Relaxed structures: Sr6ZrO8

The amount of P in Sr6ZrO8 was varied, by putting it in place of one O atom (6-fold site) in cells of 30 and 15 atoms. In each cell the atoms and the lattice relaxed.

Sr6ZrO8 (Fm-3m), relaxed in BLYP (SIESTA):
{"group": "Fm-3m", "cell": {"a": 10.339}, "sites": [["O", "8c", 0.25, 0.25, 0.25], ["O", "24e", 0, 0, 0.211], ["Sr", "24d", 0, 0.25, 0.25], ["Zr", "4a", 0, 0, 0]]}

P substituting for O (6-fold site) in Sr6ZrO8 (Fm-3m), 6.25% P, spin-polarized, relaxed in r2SCAN (VASP):
{"group": "P-4m2", "cell": {"a": 7.321, "c": 10.312}, "sites": [["O", "1a", 0, 0, 0], ["O", "1b", 0.5, 0.5, 0], ["O", "1c", 0.5, 0.5, 0.5], ["O", "2g", 0, 0.5, 0.0377], ["O", "2g", 0, 0.5, 0.4559], ["O", "8l", 0.2114, 0.2944, 0.2458], ["P", "1d", 0, 0, 0.5], ["Sr", "2e", 0, 0, 0.2326], ["Sr", "2f", 0.5, 0.5, 0.2432], ["Sr", "4h", 0.2524, 0.2524, 0], ["Sr", "4i", 0.2652, 0.2652, 0.5], ["Zr", "2g", 0, 0.5, 0.2494]]}

P substituting for O (6-fold site) in Sr6ZrO8 (Fm-3m), 6.25% P, spin-polarized, relaxed in PBEsol (GPAW):
{"group": "P-4m2", "cell": {"a": 7.263, "c": 10.231}, "sites": [["O", "1a", 0, 0, 0], ["O", "1b", 0.5, 0.5, 0], ["O", "1c", 0.5, 0.5, 0.5], ["O", "2g", 0, 0.5, 0.0375], ["O", "2g", 0, 0.5, 0.4563], ["O", "8l", 0.2116, 0.2941, 0.2459], ["P", "1d", 0, 0, 0.5], ["Sr", "2e", 0, 0, 0.2329], ["Sr", "2f", 0.5, 0.5, 0.2433], ["Sr", "4h", 0.2524, 0.2524, 0], ["Sr", "4i", 0.265, 0.265, 0.5], ["Zr", "2g", 0, 0.5, 0.2494]]}

P substituting for O (6-fold site) in Sr6ZrO8 (Fm-3m), 6.25% P, spin-polarized, relaxed in BLYP (SIESTA):
{"group": "P-4m2", "cell": {"a": 7.445, "c": 10.489}, "sites": [["O", "1a", 0, 0, 0], ["O", "1b", 0.5, 0.5, 0], ["O", "1c", 0.5, 0.5, 0.5], ["O", "2g", 0, 0.5, 0.0372], ["O", "2g", 0, 0.5, 0.4557], ["O", "8l", 0.2115, 0.294, 0.2456], ["P", "1d", 0, 0, 0.5], ["Sr", "2e", 0, 0, 0.2331], ["Sr", "2f", 0.5, 0.5, 0.2431], ["Sr", "4h", 0.2524, 0.2524, 0], ["Sr", "4i", 0.2643, 0.2643, 0.5], ["Zr", "2g", 0, 0.5, 0.249]]}

P substituting for O (6-fold site) in Sr6ZrO8 (Fm-3m), 12.5% P, spin-polarized, relaxed in r2SCAN (VASP):
{"group": "F-43m", "cell": {"a": 10.514}, "sites": [["O", "4c", 0.25, 0.25, 0.25], ["O", "24f", 0, 0, 0.2065], ["P", "4d", 0.25, 0.25, 0.75], ["Sr", "24g", 0.0128, 0.25, 0.25], ["Zr", "4a", 0, 0, 0]]}

P substituting for O (6-fold site) in Sr6ZrO8 (Fm-3m), 12.5% P, spin-polarized, relaxed in PBEsol (GPAW):
{"group": "F-43m", "cell": {"a": 10.428}, "sites": [["O", "4c", 0.25, 0.25, 0.25], ["O", "24f", 0, 0, 0.2068], ["P", "4d", 0.25, 0.25, 0.75], ["Sr", "24g", 0.0127, 0.25, 0.25], ["Zr", "4a", 0, 0, 0]]}

P substituting for O (6-fold site) in Sr6ZrO8 (Fm-3m), 12.5% P, spin-polarized, relaxed in BLYP (SIESTA):
{"group": "F-43m", "cell": {"a": 10.692}, "sites": [["O", "4c", 0.25, 0.25, 0.25], ["O", "24f", 0, 0, 0.2067], ["P", "4d", 0.25, 0.25, 0.75], ["Sr", "24g", 0.012, 0.25, 0.25], ["Zr", "4a", 0, 0, 0]]}
